Relaxed structures from a DFT study of interstitial As in Y3Al5O12 (Ia-3d)

They can include metastable forms and reference structures, such as a clean host or a free molecule. Learned potentials proposed many of the starting structures, and made any amorphous part.

A periodic cell (Al20AsO48Y12, charge -3), relaxed in r2SCAN:
81
Lattice="6.0052 6.0052 -6.0052 6.0052 6.0052 6.0052 6.0052 -6.0052 -6.0052" pbc="T T T"
As 11.189 1.137 -10.526
Al 10.46 -0.246 -8.877
O 13.272 2.459 -8.591
O 9.267 1.149 -8.255
O 11.585 -0.364 -7.513
Al 11.988 3.045 -7.528
O 8.438 3.401 -7.211
O 7.751 -0.401 -6.533
O 6.958 -3.869 -6.438
O 12.596 4.281 -6.392
O 11.393 1.912 -6.314
Al 9.08 -1.446 -6.03
Y 8.979 1.527 -5.977
Al 9.066 4.517 -6.01
Y 14.972 4.563 -6.035
Al 12.021 0.112 -5.898
O 6.567 1.841 -5.68
O 10.231 -0.318 -5.356
O 7.81 5.593 -5.437
O 13.788 6.409 -5.39
O 8.592 -2.567 -4.768
O 14.355 2.651 -4.814
O 9.662 3.404 -4.788
Y 6.372 -2.61 -4.538
Al 5.952 3.136 -4.452
Y 11.984 3.093 -4.5
O 6.389 -0.382 -4.203
O 12.383 0.695 -4.178
O 11.581 5.469 -4.245
O 8.834 1.128 -3.641
O 15.19 4.758 -3.618
O 9.337 7.245 -3.627
O 4.704 2.304 -3.426
O 7.369 3.019 -3.403
O 5.739 4.594 -3.445
O 13.148 8.392 -3.297
Al 2.985 -2.965 -2.973
Y 10.523 -0.084 -3.03
Y 4.502 0.076 -2.999
Al 7.555 0.14 -2.97
Al 9.073 2.941 -2.963
Al 14.977 3.021 -3.031
Al 10.427 6.007 -3.023
Y 7.337 6.097 -2.957
Y 13.487 6.054 -3.033
Al 9.038 9.012 -2.977
O 4.808 -2.323 -2.677
O 13.179 3.704 -2.681
O 10.844 2.481 -2.604
O 8.547 -1.245 -2.463
O 2.622 1.294 -2.379
O 9.267 4.815 -2.443
O 6.394 0.664 -1.767
O 11.576 6.591 -1.801
Y 6.05 3.154 -1.619
Al 12.033 3.126 -1.487
Y 11.969 8.924 -1.517
O 3.647 3.465 -1.27
O 8.507 2.646 -1.193
O 9.604 8.636 -1.23
O 10.031 0.303 -0.931
O 4.229 -0.32 -0.622
O 7.78 6.442 -0.562
O 11.347 4.309 -0.352
Al 12.086 11.787 -0.108
Al 6.021 0.079 -0.019
Y 3.024 1.549 -0.011
Y 8.959 4.539 0
Al 11.966 6.103 -0.003
Al 9.002 7.546 0.009
Al 9.113 1.518 0.069
O 11.32 10.153 0.16
O 5.407 1.856 0.339
O 6.615 4.29 0.42
O 10.201 6.414 0.603
O 9.11 2.832 1.253
Al 6.043 3.025 1.486
O 8.644 4.898 2.48
O 4.809 3.611 2.643
Al 7.524 6.101 3.01
O 6.428 5.426 4.182

A periodic cell (Al20AsO48Y12, charge -1), relaxed in r2SCAN:
81
Lattice="6.0052 6.0052 -6.0052 6.0052 6.0052 6.0052 6.0052 -6.0052 -6.0052" pbc="T T T"
O 11.673 0.621 -10.197
Al 10.49 -0.025 -9.03
O 13.201 2.416 -8.683
O 9.354 1.192 -8.482
Al 11.96 3.029 -7.569
O 8.751 3.368 -7.255
O 7.777 -0.399 -6.62
O 11.38 1.788 -6.473
O 12.577 4.23 -6.45
O 6.502 -4.238 -6.394
O 7.446 5.423 -6.287
Al 11.94 0.002 -6.066
Y 8.965 1.54 -6.1
Al 8.993 -1.523 -6.029
Y 14.925 4.576 -5.955
Al 9.057 4.576 -5.95
Al 17.723 6.067 -5.921
O 6.551 1.811 -5.766
O 10.184 -0.354 -5.455
O 13.69 6.411 -5.427
O 8.378 -2.705 -4.846
O 14.318 2.638 -4.761
O 9.626 3.312 -4.804
Al 5.962 3.032 -4.596
Y 11.942 3.024 -4.562
O 8.975 5.843 -4.605
Y 5.988 -3.004 -4.534
O 6.355 -0.571 -4.28
O 12.31 0.687 -4.347
O 11.641 5.343 -4.338
O 8.575 1.264 -3.669
O 15.316 4.797 -3.598
O 7.19 3.647 -3.473
O 4.78 2.399 -3.419
O 13.122 8.322 -3.382
Al 10.343 5.896 -3.278
Al 7.465 0.06 -3.068
Y 10.436 0.086 -3.072
Al 8.945 3.029 -3.054
Y 13.457 5.992 -3.057
Al 8.919 -2.882 -3.032
Y 4.524 0.018 -3.048
Al 14.982 3.023 -3.036
O 9.698 7.502 -3.047
Y 7.559 6.096 -2.901
O 4.815 -2.382 -2.76
O 10.735 2.394 -2.651
O 13.171 3.581 -2.644
O 8.583 -1.141 -2.482
O 2.624 1.239 -2.511
O 9.349 4.735 -2.337
O 11.627 6.25 -1.882
O 6.376 0.654 -1.836
O 5.616 5.376 -1.822
Y 11.426 8.406 -1.653
Y 5.972 3.017 -1.549
Al 11.946 2.995 -1.532
O 8.304 2.652 -1.261
O 3.575 3.369 -1.262
O 9.343 8.824 -1.115
O 4.233 -0.341 -0.797
O 10.069 0.448 -0.595
O 7.74 6.383 -0.607
O 11.365 4.17 -0.343
Y 2.886 1.434 -0.183
Al 5.942 0.024 -0.074
Y 9.029 4.514 -0.078
Al 12.008 5.932 -0.059
Al 8.855 1.557 -0.015
Al 8.894 7.553 0.002
O 5.327 1.812 0.337
O 6.575 4.233 0.35
O 10.219 6.481 0.437
O 11.166 10.302 0.522
O 9.541 2.622 1.185
Al 5.949 3.028 1.481
O 8.767 4.858 2.168
O 4.733 3.764 2.551
Al 7.601 6.094 2.65
Al 8.995 3 2.975
As 6.544 4.815 4.189

A periodic cell (Al20AsO48Y12, charge +1), relaxed in r2SCAN:
81
Lattice="6.0052 6.0052 -6.0052 6.0052 6.0052 6.0052 6.0052 -6.0052 -6.0052" pbc="T T T"
O 11.635 0.613 -10.241
Al 10.509 0.048 -9.026
Al 8.96 -2.668 -8.936
O 13.227 2.385 -8.666
O 9.377 1.238 -8.381
Al 12.029 3.016 -7.539
O 8.401 3.561 -7.248
O 7.809 -0.322 -6.6
O 12.583 4.292 -6.464
O 6.605 -4.248 -6.435
O 11.391 1.83 -6.39
Y 14.947 4.547 -6.135
Al 8.995 -1.469 -5.978
Al 12.006 0.027 -6.048
Y 8.998 1.519 -6.003
Al 17.961 5.969 -5.992
Al 9.051 4.556 -5.896
O 6.599 1.797 -5.629
O 10.233 -0.333 -5.402
O 7.747 5.603 -5.362
O 13.775 6.417 -5.447
O 14.225 2.775 -5.084
O 8.373 -2.625 -4.809
O 9.586 3.354 -4.773
Y 6.04 -3.022 -4.559
Al 5.932 2.987 -4.488
Y 11.914 3.168 -4.543
O 6.375 -0.611 -4.243
O 12.383 0.728 -4.228
O 11.634 5.448 -4.24
O 15.35 4.909 -3.66
O 8.649 1.218 -3.623
O 9.355 7.202 -3.638
O 4.632 2.435 -3.365
O 7.164 3.572 -3.368
O 13.206 8.474 -3.312
Al 8.976 -2.998 -3.054
Y 4.496 -0.038 -3.097
Y 13.466 6.1 -3.051
Al 7.498 0.02 -3.033
Y 10.556 0.02 -3.021
Al 8.982 2.986 -2.996
Y 7.488 5.992 -3.012
Al 10.485 5.993 -3.022
O 4.812 -2.433 -2.69
O 10.802 2.425 -2.652
O 13.167 3.872 -2.617
O 8.632 -1.2 -2.44
O 9.354 4.778 -2.433
O 2.505 0.404 -1.913
O 6.335 0.657 -1.856
O 5.592 5.409 -1.803
O 11.626 6.589 -1.814
Y 5.979 3.011 -1.5
Al 12.026 3.023 -1.534
Y 11.766 8.86 -1.46
O 9.575 8.61 -1.29
O 8.377 2.647 -1.235
O 3.535 3.377 -1.206
O 10.216 0.367 -0.667
O 7.771 6.351 -0.659
O 4.282 -0.381 -0.48
O 11.412 4.205 -0.374
Al 9.008 1.489 -0.08
Al 8.982 7.484 -0.062
Al 6.004 0.048 -0.038
Y 9.011 4.499 -0.024
Al 12.028 5.978 -0.025
Y 3.006 1.479 0.053
O 5.41 1.824 0.356
O 6.59 4.252 0.361
O 11.289 10.184 0.407
O 10.271 6.383 0.483
O 9.679 2.532 1.14
Al 6 3.035 1.497
O 8.7 4.545 2.295
As 8.045 7.25 2.397
O 4.736 3.587 2.578
Al 9.144 2.857 2.856
Al 7.78 4.888 3.727
O 6.18 5.14 4.267

A periodic cell (Al20AsO48Y12, charge +3), relaxed in r2SCAN:
81
Lattice="6.0052 6.0052 -6.0052 6.0052 6.0052 6.0052 6.0052 -6.0052 -6.0052" pbc="T T T"
O 11.54 0.312 -10.243
O 13.301 2.484 -8.651
As 10.977 1.065 -8.581
O 9.279 1.265 -8.342
Al 12.068 3.101 -7.52
O 8.398 3.415 -7.205
O 7.802 -0.374 -6.632
O 11.413 1.796 -6.415
O 12.603 4.271 -6.36
O 6.574 -4.182 -6.302
Al 9.047 -1.47 -6.052
Y 14.864 4.509 -6.084
Al 9.021 4.543 -5.995
Y 8.97 1.514 -5.93
O 6.684 1.737 -5.701
O 5.461 4.179 -5.453
O 10.251 -0.321 -5.43
O 7.796 5.682 -5.386
O 13.776 6.432 -5.417
O 8.448 -2.579 -4.804
O 14.339 2.6 -4.807
O 9.603 3.4 -4.77
Y 6.11 -2.806 -4.514
Al 6.245 2.845 -4.507
Y 11.977 3.048 -4.475
O 6.366 -0.546 -4.221
O 12.361 0.649 -4.168
O 11.657 5.408 -4.212
Al 4.908 4.679 -3.726
O 15.21 4.727 -3.733
O 8.586 1.282 -3.601
O 9.424 7.253 -3.609
O 4.861 2.758 -3.386
O 13.218 8.46 -3.361
O 7.248 3.682 -3.326
Al 9.054 -2.951 -3.019
Y 4.473 -0.017 -2.98
Al 7.496 0.04 -2.995
Y 10.485 0.032 -2.962
Al 9.051 3.037 -2.957
Al 14.874 2.988 -2.996
Y 7.675 6.037 -3.021
Al 10.562 6.041 -3
Y 13.521 5.997 -3.019
O 4.793 -2.274 -2.607
O 10.777 2.388 -2.608
O 13.167 3.597 -2.611
O 8.617 -1.17 -2.405
O 2.658 1.236 -2.406
O 9.423 4.83 -2.381
O 5.436 5.388 -2.01
O 6.335 0.666 -1.81
O 11.667 6.653 -1.791
Al 11.971 3.005 -1.472
Y 11.988 9.02 -1.51
Y 6.074 2.919 -1.416
O 3.608 3.376 -1.252
O 8.445 2.656 -1.171
O 9.627 8.673 -1.212
O 4.224 -0.327 -0.589
O 10.229 0.325 -0.578
O 7.753 6.368 -0.634
O 11.388 4.255 -0.37
Al 12.046 0.038 -0.063
Al 5.988 0.041 0.036
Y 3.022 1.542 0.006
Y 9.037 4.525 0.018
Al 12.016 6.008 -0.049
Al 8.996 7.52 -0.017
Al 9.054 1.508 0.051
Al 6.046 6.027 0.15
O 6.582 4.25 0.342
O 5.394 1.815 0.408
O 10.234 6.427 0.617
O 9.671 2.633 1.29
Al 5.994 3.048 1.52
O 8.606 4.84 2.369
O 4.798 3.675 2.647
Al 8.921 3.134 3.002
Al 7.498 6.044 3.025
O 6.378 5.413 4.24

A periodic cell (Al20AsO48Y12, charge +5), relaxed in r2SCAN:
81
Lattice="6.0052 6.0052 -6.0052 6.0052 6.0052 6.0052 6.0052 -6.0052 -6.0052" pbc="T T T"
O 11.639 0.969 -9.646
Al 10.482 -0.27 -8.921
O 13.058 2.595 -8.459
O 9.671 1.257 -8.28
As 11.388 1.985 -8.142
O 8.421 3.35 -7.273
O 7.781 -0.366 -6.65
O 11.421 1.67 -6.482
O 6.557 -4.26 -6.387
O 12.701 4.279 -6.182
Al 8.992 -1.52 -6.028
Al 9.018 4.492 -6.04
Y 8.905 1.505 -5.944
Y 15.064 4.505 -5.869
Al 11.976 6.011 -5.867
O 6.592 1.774 -5.615
O 10.211 -0.39 -5.42
O 7.737 5.618 -5.432
O 13.803 6.409 -5.346
O 8.377 -2.658 -4.782
O 14.428 2.574 -4.779
O 9.633 3.361 -4.828
Y 6.066 -2.889 -4.715
Y 12.022 2.965 -4.556
Al 6.011 2.995 -4.489
O 6.33 -0.637 -4.288
O 12.347 0.59 -4.281
O 11.609 5.414 -4.16
O 8.688 1.237 -3.679
O 15.309 4.75 -3.604
O 9.283 7.19 -3.563
O 7.256 3.54 -3.367
O 4.808 2.381 -3.339
O 13.205 8.354 -3.343
Al 7.499 0.13 -3.231
Y 10.499 -0.029 -3.071
Y 4.418 0.151 -3.121
Y 7.581 5.763 -3.056
Al 9.07 2.972 -3.008
Al 14.946 2.956 -2.985
Al 10.481 6.014 -2.969
Y 13.431 5.963 -3.016
Al 9.085 8.965 -3.044
O 10.797 2.308 -2.686
O 13.192 3.59 -2.683
O 4.904 -2.39 -2.53
O 8.395 -1.256 -2.461
O 2.569 1.208 -2.387
O 9.416 4.731 -2.395
Al 6.689 -1.703 -1.867
O 6.366 0.21 -1.865
O 5.667 5.232 -1.769
O 11.613 6.662 -1.794
Al 11.984 2.953 -1.583
Y 6.034 2.963 -1.471
Y 11.967 8.979 -1.485
O 8.41 2.567 -1.23
O 3.581 3.352 -1.229
O 9.567 8.701 -1.235
O 7.764 6.33 -0.679
O 4.221 -0.367 -0.605
O 10.26 0.343 -0.547
O 11.399 4.21 -0.472
Al 11.962 6.018 -0.078
Al 8.958 7.499 -0.063
Y 3.003 1.475 -0.02
Al 9.029 1.496 0.033
Y 9.015 4.487 -0.049
Al 6.04 5.851 0.039
O 5.396 1.758 0.348
O 6.649 4.149 0.404
O 10.2 6.376 0.543
O 11.436 10.294 0.461
O 9.625 2.651 1.277
Al 5.993 2.951 1.509
O 8.655 4.832 2.362
O 4.769 3.59 2.617
Al 8.821 3.118 2.923
Al 7.478 6.017 2.937
O 6.357 5.327 4.109
Al 6.063 5.939 5.771

A periodic cell (Al20AsO48Y12, charge -2, atomic moments summing to 0.8 μB), relaxed in r2SCAN:
81
Lattice="6.0052 6.0052 -6.0052 6.0052 6.0052 6.0052 6.0052 -6.0052 -6.0052" pbc="T T T"
As 11.159 0.978 -10.385
Al 10.385 -0.268 -8.727
O 13.282 2.455 -8.588
O 9.248 1.134 -8.184
Al 12.006 3.02 -7.515
O 8.436 3.411 -7.228
O 6.758 -4.135 -6.511
O 7.744 -0.373 -6.524
O 12.599 4.269 -6.39
O 11.402 1.858 -6.335
Al 9.036 -1.446 -5.995
Y 8.956 1.551 -5.954
Al 9.044 4.535 -6.024
Y 15.041 4.558 -6.015
Al 12.031 0.08 -5.899
O 6.571 1.899 -5.625
O 7.783 5.629 -5.487
O 13.802 6.398 -5.414
O 10.205 -0.317 -5.338
O 8.489 -2.596 -4.782
O 14.385 2.656 -4.815
O 9.651 3.428 -4.799
Y 6.274 -2.682 -4.51
Y 11.995 3.084 -4.51
Al 5.953 3.269 -4.476
O 6.388 -0.438 -4.198
O 12.396 0.703 -4.207
O 11.602 5.47 -4.237
O 8.729 1.2 -3.611
O 5.665 4.841 -3.65
O 9.34 7.229 -3.644
O 15.156 4.752 -3.545
O 4.756 2.401 -3.395
O 7.36 3.358 -3.349
O 13.214 8.405 -3.348
Y 10.514 -0.037 -3.057
Al 3.01 -2.972 -2.973
Y 4.512 0.09 -3.008
Al 7.544 0.093 -2.965
Al 9.057 2.988 -2.966
Al 14.966 3.011 -3.017
Y 7.381 5.996 -2.958
Al 10.459 6.03 -3.011
Y 13.471 6.049 -3.017
Al 9.029 9 -2.974
O 4.821 -2.338 -2.656
O 13.168 3.645 -2.653
O 10.803 2.461 -2.647
O 8.597 -1.225 -2.44
O 2.642 1.27 -2.407
O 9.348 4.825 -2.389
O 6.39 0.66 -1.775
O 11.602 6.627 -1.788
Y 6.041 3.091 -1.552
Al 11.99 3.064 -1.51
O 5.598 5.454 -1.475
Y 12.007 8.966 -1.523
O 8.452 2.659 -1.179
O 3.603 3.447 -1.228
O 9.614 8.632 -1.231
O 10.119 0.392 -0.926
O 4.228 -0.31 -0.62
O 7.792 6.417 -0.571
O 11.393 4.273 -0.357
Al 6.019 0.053 -0.016
Y 2.995 1.531 -0.007
Al 9.073 1.505 0.025
Y 8.991 4.534 0.011
Al 11.989 6.115 0.011
Al 9.009 7.542 -0.002
O 11.333 10.236 0.075
O 5.413 1.844 0.339
O 6.655 4.266 0.462
O 10.22 6.415 0.606
O 9.379 2.766 1.244
Al 6.031 3.014 1.5
O 8.679 4.867 2.427
O 4.79 3.592 2.626
Al 7.544 6.074 2.956
O 6.423 5.402 4.097
Al 6.072 5.993 5.764

A periodic cell (Al20AsO48Y12, atomic moments summing to 0.6 μB), relaxed in r2SCAN:
81
Lattice="6.0052 6.0052 -6.0052 6.0052 6.0052 6.0052 6.0052 -6.0052 -6.0052" pbc="T T T"
O 11.663 0.62 -10.168
Al 10.479 -0.015 -8.998
O 13.194 2.413 -8.695
O 9.347 1.216 -8.457
Al 11.969 3.024 -7.566
O 8.641 3.461 -7.3
O 7.779 -0.387 -6.624
O 11.373 1.794 -6.459
O 12.579 4.234 -6.452
O 6.48 -4.259 -6.405
O 7.416 5.423 -6.273
Al 11.933 -0.003 -6.054
Y 8.946 1.551 -6.109
Al 8.988 -1.515 -6.032
Y 14.912 4.568 -5.952
Al 9.069 4.614 -5.919
Al 17.736 6.07 -5.857
O 6.553 1.81 -5.766
O 10.171 -0.341 -5.45
O 13.718 6.419 -5.444
O 8.38 -2.699 -4.845
O 9.617 3.312 -4.831
O 14.305 2.636 -4.746
Al 5.957 3.032 -4.596
Y 11.945 3.03 -4.557
O 8.973 5.866 -4.591
Y 5.987 -2.998 -4.537
O 6.345 -0.577 -4.279
O 12.298 0.665 -4.306
O 11.647 5.351 -4.344
O 8.587 1.251 -3.686
O 15.324 4.808 -3.604
O 7.187 3.648 -3.478
O 4.769 2.408 -3.423
O 13.13 8.371 -3.372
Al 10.347 5.893 -3.276
Al 7.46 0.062 -3.074
Y 10.427 0.063 -3.089
Al 8.945 3.024 -3.063
Y 13.459 5.998 -3.063
Al 8.905 -2.881 -3.029
Y 4.525 0.024 -3.048
Al 14.978 3.034 -3.028
O 9.698 7.501 -3.048
Y 7.556 6.097 -2.883
O 4.806 -2.397 -2.751
O 10.738 2.39 -2.664
O 13.171 3.596 -2.636
O 8.575 -1.141 -2.484
O 2.623 1.242 -2.495
O 9.343 4.732 -2.348
O 11.63 6.251 -1.89
O 6.37 0.663 -1.844
O 5.613 5.381 -1.807
Y 11.367 8.388 -1.634
Y 5.973 3.019 -1.548
Al 11.94 3 -1.535
O 8.319 2.64 -1.277
O 3.579 3.379 -1.262
O 9.3 8.819 -1.108
O 4.234 -0.337 -0.797
O 10.131 0.406 -0.652
O 7.728 6.373 -0.589
O 11.365 4.17 -0.341
Y 2.901 1.457 -0.177
Al 5.953 0.028 -0.079
Al 8.901 1.535 -0.057
Y 9.034 4.506 -0.093
Al 12.012 5.925 -0.059
Al 8.87 7.551 0.018
O 5.321 1.808 0.34
O 6.566 4.231 0.35
O 10.221 6.496 0.418
O 11.176 10.294 0.468
O 9.562 2.6 1.162
Al 5.937 3.028 1.479
O 8.764 4.854 2.155
O 4.739 3.774 2.577
Al 7.623 6.108 2.647
Al 9.023 2.991 2.935
As 6.742 4.636 4.236

A periodic cell (Al20AsO48Y12, charge +2, atomic moments summing to 0.8 μB), relaxed in r2SCAN:
81
Lattice="6.0052 6.0052 -6.0052 6.0052 6.0052 6.0052 6.0052 -6.0052 -6.0052" pbc="T T T"
O 11.538 0.202 -10.233
As 10.97 1.267 -8.832
O 13.283 2.514 -8.632
O 9.258 1.353 -8.429
Al 12.063 3.137 -7.486
O 8.384 3.447 -7.208
O 7.809 -0.364 -6.657
O 11.427 1.845 -6.392
O 6.547 -4.181 -6.263
O 12.633 4.291 -6.324
Al 9.038 -1.477 -6.071
Y 9.018 1.523 -5.997
Al 9.019 4.548 -5.987
Y 14.907 4.52 -6.035
O 6.704 1.736 -5.732
O 10.254 -0.338 -5.48
O 7.779 5.67 -5.388
O 13.79 6.445 -5.391
O 8.439 -2.554 -4.792
O 14.351 2.599 -4.788
O 9.635 3.393 -4.79
Y 6.106 -2.748 -4.497
Al 6.211 2.813 -4.525
Y 11.983 3.026 -4.479
O 6.37 -0.501 -4.229
O 12.345 0.62 -4.219
O 11.657 5.419 -4.203
O 15.225 4.712 -3.667
O 8.628 1.243 -3.632
Al 4.927 4.634 -3.556
O 9.388 7.256 -3.594
O 4.862 2.679 -3.361
O 7.296 3.587 -3.399
O 13.189 8.486 -3.341
Al 9.036 -2.951 -3.003
Y 4.475 0.039 -2.967
Al 7.509 0.042 -2.993
Y 10.488 0.02 -3.002
Al 9.057 3.013 -2.993
Al 14.854 2.975 -2.97
Y 7.611 5.985 -2.976
Al 10.536 6.044 -3.007
Y 13.527 6.014 -3.013
O 4.792 -2.179 -2.557
O 10.783 2.374 -2.608
O 13.152 3.59 -2.599
O 8.622 -1.168 -2.385
O 2.616 1.228 -2.391
O 9.414 4.811 -2.399
O 5.674 5.076 -1.934
O 6.358 0.636 -1.79
O 11.648 6.657 -1.801
Al 11.961 2.996 -1.458
Y 11.978 9.023 -1.499
Y 6.133 2.918 -1.399
O 8.459 2.648 -1.197
O 3.565 3.337 -1.241
O 9.618 8.685 -1.202
O 4.218 -0.305 -0.563
O 10.229 0.336 -0.569
O 7.772 6.383 -0.642
O 11.388 4.274 -0.381
Al 12.019 6.025 -0.063
Al 5.992 0.047 0.048
Y 3.002 1.542 0.042
Al 9.051 1.522 0.042
Y 9.029 4.543 0.004
Al 6.026 5.995 0.02
Al 8.993 7.529 -0.013
O 5.389 1.819 0.421
O 6.633 4.236 0.39
O 10.239 6.442 0.612
O 11.418 10.146 0.567
O 9.618 2.697 1.253
Al 5.982 3.056 1.527
O 8.614 4.871 2.366
O 4.778 3.674 2.651
Al 8.893 3.173 2.997
Al 7.471 6.045 2.999
O 6.361 5.416 4.235
Al 6.027 6.028 5.954

A periodic cell (Al20AsO48Y12, charge +1), relaxed in r2SCAN:
81
Lattice="6.0052 6.0052 -6.0052 6.0052 6.0052 6.0052 6.0052 -6.0052 -6.0052" pbc="T T T"
O 11.602 0.653 -10.179
Al 10.449 0.011 -9.002
Al 9.029 2.984 -8.997
Al 8.99 -2.987 -8.942
O 13.265 2.382 -8.657
O 9.321 1.214 -8.382
Al 12.053 2.972 -7.453
O 8.426 3.391 -7.184
O 7.765 -0.341 -6.588
O 11.256 1.756 -6.396
O 12.538 4.279 -6.357
O 6.633 -4.232 -6.332
Al 5.984 -5.933 -5.954
Al 8.971 -1.512 -5.994
Al 11.841 -0.126 -5.999
Y 9.05 1.523 -6.01
Al 9.023 4.524 -5.963
Y 15.027 4.561 -5.972
Al 11.984 6.011 -5.996
Al 6.093 -0.269 -5.89
O 6.192 1.84 -5.745
O 10.147 -0.376 -5.372
O 7.793 5.643 -5.362
O 13.772 6.393 -5.382
O 8.404 -2.636 -4.78
O 9.601 3.381 -4.763
O 14.343 2.715 -4.648
Y 11.986 3.03 -4.5
Al 5.934 3.079 -4.481
Y 6.001 -3.05 -4.449
O 12.356 0.595 -4.26
O 6.46 -0.685 -4.158
O 11.625 5.41 -4.178
O 8.592 1.231 -3.636
O 15.312 4.819 -3.597
O 9.379 7.243 -3.551
O 4.748 2.426 -3.366
O 7.201 3.582 -3.384
O 13.196 8.364 -3.342
Y 4.507 -0.04 -2.967
Al 7.514 0.007 -2.953
Y 10.485 0.046 -3.001
Al 8.979 2.993 -2.99
Y 7.448 5.955 -3.038
Al 10.436 5.951 -3.024
Y 13.467 6.005 -2.978
O 4.803 -2.43 -2.601
O 10.779 2.373 -2.633
O 13.188 3.623 -2.58
O 8.653 -1.192 -2.372
O 2.639 1.221 -2.384
O 9.317 4.766 -2.39
O 6.356 0.622 -1.783
O 5.526 5.32 -1.817
O 11.419 6.529 -1.665
Y 12.195 9.374 -1.59
Al 12.002 2.931 -1.49
Y 5.985 2.969 -1.498
O 10.03 8.972 -1.293
O 8.386 2.626 -1.209
O 3.576 3.374 -1.19
O 4.195 -0.356 -0.593
O 10.211 0.414 -0.582
O 7.534 6.1 -0.619
Al 10.428 7.455 -0.431
O 11.422 4.107 -0.337
As 8.113 7.772 -0.279
Y 2.994 1.502 0.013
Al 8.977 1.516 0.021
Y 8.967 4.479 0.047
O 5.357 1.747 0.375
O 6.545 4.141 0.365
O 11.438 10.359 0.444
O 10.361 6.124 0.735
O 9.577 2.634 1.243
Al 5.99 2.938 1.493
O 8.586 4.769 2.448
O 4.835 3.714 2.543
Al 3.082 3.074 2.955
Al 7.507 6.064 2.966
O 6.377 5.541 4.226

A periodic cell (Al40AsO96Y24, charge -3), relaxed in r2SCAN:
161
Lattice="0 0 -12.0104 0 12.0104 0 12.0104 0 0" pbc="T T T"
Y 3.035 1.489 -11.983
Al 9.059 1.48 -11.974
Y 8.99 4.499 -12.004
Y 2.983 7.49 -11.967
Al 6.03 12.003 -11.994
O 11.346 10.108 -11.873
O 0.583 7.812 -11.689
O 5.43 1.783 -11.621
O 6.588 4.215 -11.627
O 4.267 5.634 -11.456
O 7.77 0.353 -11.39
O 10.21 6.373 -11.435
O 1.837 11.534 -11.434
O 9.094 2.777 -10.779
O 8.345 8.582 -10.807
O 3.691 9.338 -10.805
O 2.591 3.435 -10.741
As 11.18 1.059 -10.55
Al 6.05 2.984 -10.48
Y 0.36 3.334 -10.546
Y 6.017 8.987 -10.494
Al 11.958 9.093 -10.464
O 0.408 5.566 -10.215
O 6.383 6.591 -10.204
O 5.587 11.388 -10.219
O 2.828 7.075 -9.661
O 3.347 1.207 -9.6
O 9.152 10.704 -9.586
O 8.639 4.845 -9.526
O 10.701 8.258 -9.42
O 1.371 8.997 -9.406
O 11.715 10.544 -9.447
O 7.144 2.36 -9.254
O 4.829 3.606 -9.341
Y 1.331 0.049 -8.955
Y 7.468 0.01 -8.996
Al 3.064 2.989 -8.954
Al 8.995 2.99 -8.982
Y 4.547 5.916 -9.016
Al 7.503 6.023 -8.96
Y 10.509 6.03 -9.001
Al 1.552 6.09 -8.973
Al 3.068 8.916 -8.986
Al 8.962 8.96 -9.016
Al 4.438 11.968 -8.999
Al 10.447 11.72 -8.875
O 10.817 3.634 -8.683
O 1.297 2.459 -8.57
O 4.803 8.36 -8.613
O 7.168 9.552 -8.607
O 2.636 4.796 -8.36
O 3.282 10.759 -8.423
O 9.279 1.134 -8.27
O 8.598 7.236 -8.323
O 5.567 0.545 -7.761
O 6.387 5.391 -7.751
O 0.399 6.617 -7.766
Y 0.016 9.123 -7.632
Y 6.012 2.988 -7.469
Al 11.996 3.014 -7.523
Al 5.982 8.976 -7.473
O 11.575 11.611 -7.498
O 3.669 2.633 -7.188
O 8.417 3.383 -7.195
O 2.473 8.616 -7.165
O 9.621 9.417 -7.23
O 1.82 0.396 -6.555
O 10.231 5.638 -6.6
O 4.231 6.35 -6.576
O 7.762 11.603 -6.563
O 0.613 4.242 -6.381
O 5.373 10.197 -6.351
O 11.397 1.875 -6.306
O 6.594 7.776 -6.341
Al 3.044 1.505 -5.98
Y 9.018 1.488 -6.015
Y 2.995 4.503 -6.014
Al 9.022 4.508 -5.989
Al 0.014 6.035 -6.027
Al 6.013 5.994 -5.982
Al 3.038 7.493 -5.96
Y 9.032 7.517 -6.02
Y 2.993 10.501 -6.003
Al 9.011 10.509 -5.979
Al 6 11.986 -5.992
Al 0.025 0.064 -5.889
O 11.4 7.807 -5.671
O 6.609 1.775 -5.626
O 5.421 4.216 -5.6
O 0.657 10.243 -5.6
O 4.234 0.36 -5.365
O 7.807 5.64 -5.389
O 1.807 6.37 -5.373
O 10.192 11.643 -5.312
O 2.435 2.65 -4.789
O 9.616 3.385 -4.768
O 3.642 8.624 -4.751
O 8.393 9.335 -4.812
Al 6.03 2.995 -4.487
Y 11.998 3.059 -4.506
Al 0.019 8.999 -4.544
Y 6.014 8.996 -4.487
O 0.394 0.658 -4.189
O 11.646 5.427 -4.238
O 5.647 6.599 -4.204
O 6.369 11.395 -4.207
O 8.633 1.225 -3.605
O 3.406 4.791 -3.613
O 9.383 7.208 -3.629
O 2.664 10.786 -3.6
O 4.825 2.389 -3.363
O 7.238 3.612 -3.369
O 1.242 8.387 -3.409
O 10.799 9.571 -3.403
Al 1.549 0.019 -3.033
Al 3.032 3.007 -3.005
Al 9.032 2.992 -2.977
Y 1.526 5.996 -3.023
Al 4.525 5.996 -2.99
Y 7.522 5.993 -3.005
Al 10.512 6.002 -3.023
Al 3.024 8.995 -2.99
Al 8.998 8.98 -3.019
Y 4.532 12.003 -2.992
Al 7.521 12.002 -3.002
Y 10.493 11.979 -3.02
O 1.242 3.686 -2.696
O 10.84 2.452 -2.621
O 7.209 8.355 -2.644
O 4.812 9.604 -2.615
O 2.689 1.216 -2.451
O 8.581 10.71 -2.493
O 9.387 4.803 -2.41
O 3.383 7.198 -2.387
O 6.39 0.597 -1.786
O 5.66 5.375 -1.797
O 11.658 6.597 -1.822
O 0.431 11.392 -1.849
Y 11.993 8.904 -1.553
Y 6.059 2.974 -1.483
Al 0.057 3.082 -1.509
Al 6.028 8.987 -1.493
O 9.571 8.595 -1.251
O 8.42 2.633 -1.237
O 3.659 3.359 -1.235
O 2.439 9.347 -1.22
O 9.971 0.297 -0.957
O 1.798 5.6 -0.592
O 7.776 6.363 -0.618
O 4.251 11.633 -0.621
O 0.983 2.072 -0.464
O 11.398 4.279 -0.375
O 5.423 7.775 -0.372
O 6.611 10.21 -0.366
Al 0.136 11.739 -0.114
Al 3.077 4.503 -0.042
Al 6.019 5.998 -0.005
Al 11.99 6.077 -0.009
Al 8.988 7.495 -0.011
Al 3.086 10.458 -0.009
Y 9.007 10.528 -0.002
